Relaxed structures: Ni4GeSi3

In Ni4GeSi3, every Ge atom was replaced by Ti, Sn or Pt. Each began in the structure of Ni4GeSi3, and the atoms and the lattice relaxed within its symmetry.

Ni4PtSi3 (R3), held on the lattice of Ni4GeSi3, relaxed in PBE:
{"group": "R3", "cell": {"a": 6.434, "c": 8.014}, "sites": [["Ni", "3a", 0, 0, 0.8084], ["Ni", "9b", 0.0114, 0.7698, 0.3962], ["Pt", "3a", 0, 0, 0.1309], ["Si", "9b", 0.0213, 0.4092, 0.2908]]}
